Computed properties of CaLaIrCu (P3m1)

The starting structure is a calculated one from the Alexandria database (agm002051248).

The DFT code relaxed the cell in r2SCAN, with the DFT code's soft PAW datasets, plane waves to 500 eV, Gaussian smearing of 0.1 eV. A copy was also relaxed with the hybrid HSE06.

Computing times, on virtual CPUs of a shared AMD EPYC server
Method | k-points | One run
r2SCAN | 9×9×7 | 58 s on 1 CPU
r2SCAN+SOC | 9×9×7 | 81 s on 1 CPU
HSE06 | 7×7×6 | 69 s on 2 CPUs
HSE03+SOC | 7×7×6 | 2.6 min on 8 CPUs
One run is the wall time to compute the 4-atom cell from scratch, at fixed geometry with those k-points, plus any analysis of its bands, orbitals and charges, which differs between methods.

The plasma energy is the unscreened one, from the bands' slopes on the Fermi surface, which was sampled on a fine grid of its own, and not on the k-mesh. It is not the plasmon's energy, which is shifted by transitions between bands. Among metals that have been measured, Drude fits to optical data mostly come within 10% of such values for simple and noble metals. They are up to about 40% lower for transition metals and their compounds, and lower still for strongly correlated ones. The mean over directions is a root mean square, and can be far from the value in any one direction: here the values in the basal plane and along c differ by a factor of up to 2.3. Spin-orbit coupling can matter with Ir: in tests on metals with 5d elements, it lowered the plasma energy by 5% typically and 17% at most. The resistivity is only the part that phonons cause in a perfect, ordered crystal, by the Boltzmann equation with harmonic phonons and no thermal expansion. In tests, half of 74 compounds measured 1.1 to 2 times r2SCAN's value, or 1.2 to 2.1 times PBEsol's, in part from their defects. A quarter measured more, carbides often several times as much, and a few about a third less than was computed. Spin-orbit coupling is left out, and can matter with Ir: in tests with Ta, W, Re, Ir and Pt, leaving it out put the resistivity 4 to 36% low. The mean over directions is the inverse of the mean conductivity, and is near a polycrystal's value. HSE06 tends to make a metal's bands too wide and its moments too large, so a GGA is often nearer to measurement.

{"space_group": "P3m1 (No. 156)", "abc_angstrom": [4.722, 4.722, 5.053], "angles": [90, 90, 120], "sites": [["Ca", "1b", 0.3333, 0.6667, 0.0003], ["Cu", "1a", 0, 0, 0.754], ["La", "1c", 0.6667, 0.3333, 0.4589], ["Ir", "1a", 0, 0, 0.2489]]}

Property | r2SCAN | HSE06
Formation energy (eV/atom) | −0.429 | −0.404
Volume per atom (Å³) | 24.39 | 24.77
Resistivity from phonons at 300 K (mean over directions), in μΩ cm | 35.2 | n/a
Drude plasma energy (mean over directions), in eV | 3.90 | n/a

It has no band gap in r2SCAN. It has none in HSE06 or HSE03+SOC either.

At 0 K, r2SCAN finds no imaginary vibration in a supercell of 72 atoms.